Relaxed structures: TiVC

In TiVC, every Ti atom was replaced by Zr, Nb or Mo. Each began in the structure of TiVC, and the atoms and the lattice relaxed within its symmetry.

TiVC (I-42d), relaxed in PBEsol (our DFT code):
{"group": "I-42d", "cell": {"a": 6.858, "c": 6.007}, "sites": [["C", "8d", 0.2382, 0.25, 0.625], ["Ti", "8d", 0.0413, 0.75, 0.125], ["V", "8d", 0.0537, 0.75, 0.625]]}

TiVC (I-42d), relaxed in LDA (GPAW):
{"group": "I-42d", "cell": {"a": 6.806, "c": 5.963}, "sites": [["C", "8d", 0.2376, 0.25, 0.625], ["Ti", "8d", 0.0408, 0.75, 0.125], ["V", "8d", 0.0539, 0.75, 0.625]]}

TiVC (I-42d), relaxed in r2SCAN+SOC (our DFT code):
{"group": "I-42d", "cell": {"a": 6.899, "c": 6.049}, "sites": [["C", "8d", 0.2382, 0.25, 0.625], ["Ti", "8d", 0.0417, 0.75, 0.125], ["V", "8d", 0.0535, 0.75, 0.625]]}

TiVC (I-42d), relaxed in HSE06 (our DFT code):
{"group": "I-42d", "cell": {"a": 6.856, "c": 5.995}, "sites": [["C", "8d", 0.2377, 0.25, 0.625], ["Ti", "8d", 0.0417, 0.75, 0.125], ["V", "8d", 0.0543, 0.75, 0.625]]}

TiVC (I-42d), relaxed in HSE12s (our DFT code):
{"group": "I-42d", "cell": {"a": 6.836, "c": 5.977}, "sites": [["C", "8d", 0.2372, 0.25, 0.625], ["Ti", "8d", 0.0416, 0.75, 0.125], ["V", "8d", 0.0545, 0.75, 0.625]]}

ZrVC (I-42d), unstable to distortion according to a learned potential, relaxed in PBEsol (our DFT code):
{"group": "I-42d", "cell": {"a": 7.24, "c": 6.249}, "sites": [["C", "8d", 0.2208, 0.25, 0.625], ["V", "8d", 0.0584, 0.75, 0.625], ["Zr", "8d", 0.0346, 0.75, 0.125]]}

ZrVC (I-42d), unstable to distortion according to a learned potential, relaxed in r2SCAN+SOC (our DFT code):
{"group": "I-42d", "cell": {"a": 7.291, "c": 6.309}, "sites": [["C", "8d", 0.2209, 0.25, 0.625], ["V", "8d", 0.0577, 0.75, 0.625], ["Zr", "8d", 0.0355, 0.75, 0.125]]}

ZrVC (I-42d), unstable to distortion according to a learned potential, relaxed in HSE06 (our DFT code):
{"group": "I-42d", "cell": {"a": 7.252, "c": 6.258}, "sites": [["C", "8d", 0.22, 0.25, 0.625], ["V", "8d", 0.0595, 0.75, 0.625], ["Zr", "8d", 0.0347, 0.75, 0.125]]}

ZrVC (I-42d), unstable to distortion according to a learned potential, relaxed in HSE12s (our DFT code):
{"group": "I-42d", "cell": {"a": 7.239, "c": 6.245}, "sites": [["C", "8d", 0.2183, 0.25, 0.625], ["V", "8d", 0.0604, 0.75, 0.625], ["Zr", "8d", 0.034, 0.75, 0.125]]}

NbVC (I-42d), unstable to distortion according to a learned potential, relaxed in PBEsol (our DFT code):
{"group": "I-42d", "cell": {"a": 6.989, "c": 6.123}, "sites": [["C", "8d", 0.2309, 0.25, 0.625], ["Nb", "8d", 0.0391, 0.75, 0.125], ["V", "8d", 0.0541, 0.75, 0.625]]}

NbVC (I-42d), unstable to distortion according to a learned potential, relaxed in r2SCAN+SOC (our DFT code):
{"group": "I-42d", "cell": {"a": 7.023, "c": 6.18}, "sites": [["C", "8d", 0.2304, 0.25, 0.625], ["Nb", "8d", 0.0391, 0.75, 0.125], ["V", "8d", 0.054, 0.75, 0.625]]}

NbVC (I-42d), unstable to distortion according to a learned potential, relaxed in HSE06 (our DFT code):
{"group": "I-42d", "cell": {"a": 6.964, "c": 6.16}, "sites": [["C", "8d", 0.2288, 0.25, 0.625], ["Nb", "8d", 0.0383, 0.75, 0.125], ["V", "8d", 0.0561, 0.75, 0.625]]}

NbVC (I-42d), unstable to distortion according to a learned potential, relaxed in HSE12s (our DFT code):
{"group": "I-42d", "cell": {"a": 6.945, "c": 6.162}, "sites": [["C", "8d", 0.2268, 0.25, 0.625], ["Nb", "8d", 0.0369, 0.75, 0.125], ["V", "8d", 0.0578, 0.75, 0.625]]}

MoVC (I-42d), unstable to distortion according to a learned potential, relaxed in PBEsol (our DFT code):
{"group": "I-42d", "cell": {"a": 6.884, "c": 5.92}, "sites": [["C", "8d", 0.2389, 0.25, 0.625], ["Mo", "8d", 0.0411, 0.75, 0.125], ["V", "8d", 0.0503, 0.75, 0.625]]}

MoVC (I-42d), unstable to distortion according to a learned potential, relaxed in LDA (GPAW):
{"group": "I-42d", "cell": {"a": 6.835, "c": 5.88}, "sites": [["C", "8d", 0.2392, 0.25, 0.625], ["Mo", "8d", 0.0413, 0.75, 0.125], ["V", "8d", 0.05, 0.75, 0.625]]}

MoVC (I-42d), unstable to distortion according to a learned potential, relaxed in r2SCAN+SOC (our DFT code):
{"group": "I-42d", "cell": {"a": 6.917, "c": 5.963}, "sites": [["C", "8d", 0.2376, 0.25, 0.625], ["Mo", "8d", 0.04, 0.75, 0.125], ["V", "8d", 0.0512, 0.75, 0.625]]}

MoVC (I-42d), unstable to distortion according to a learned potential, relaxed in HSE06 (our DFT code):
{"group": "I-42d", "cell": {"a": 6.872, "c": 5.907}, "sites": [["C", "8d", 0.2352, 0.25, 0.625], ["Mo", "8d", 0.038, 0.75, 0.125], ["V", "8d", 0.0537, 0.75, 0.625]]}

MoVC (I-42d), unstable to distortion according to a learned potential, relaxed in HSE12s (our DFT code):
{"group": "I-42d", "cell": {"a": 6.843, "c": 5.906}, "sites": [["C", "8d", 0.2322, 0.25, 0.625], ["Mo", "8d", 0.0357, 0.75, 0.125], ["V", "8d", 0.0562, 0.75, 0.625]]}

MoVC (I-42d), held on the lattice of TiVC, relaxed in r2SCAN (our DFT code):
{"group": "I-42d", "cell": {"a": 6.899, "c": 6.049}, "sites": [["C", "8d", 0.238, 0.25, 0.625], ["Mo", "8d", 0.0406, 0.75, 0.125], ["V", "8d", 0.0513, 0.75, 0.625]]}

MoVC (I-42d), held on the lattice of TiVC, relaxed in PBEsol (our DFT code):
{"group": "I-42d", "cell": {"a": 6.858, "c": 6.007}, "sites": [["C", "8d", 0.2391, 0.25, 0.625], ["Mo", "8d", 0.0418, 0.75, 0.125], ["V", "8d", 0.0506, 0.75, 0.625]]}

MoVC (I-42d), held on the lattice of TiVC, relaxed in r2SCAN+SOC (our DFT code):
{"group": "I-42d", "cell": {"a": 6.899, "c": 6.049}, "sites": [["C", "8d", 0.2379, 0.25, 0.625], ["Mo", "8d", 0.0406, 0.75, 0.125], ["V", "8d", 0.0513, 0.75, 0.625]]}

MoVC (I-42d), held on the lattice of TiVC, relaxed in HSE06 (our DFT code):
{"group": "I-42d", "cell": {"a": 6.856, "c": 5.995}, "sites": [["C", "8d", 0.2351, 0.25, 0.625], ["Mo", "8d", 0.0383, 0.75, 0.125], ["V", "8d", 0.0541, 0.75, 0.625]]}

MoVC (I-42d), held on the lattice of TiVC, relaxed in HSE12s (our DFT code):
{"group": "I-42d", "cell": {"a": 6.836, "c": 5.977}, "sites": [["C", "8d", 0.2321, 0.25, 0.625], ["Mo", "8d", 0.0359, 0.75, 0.125], ["V", "8d", 0.0567, 0.75, 0.625]]}
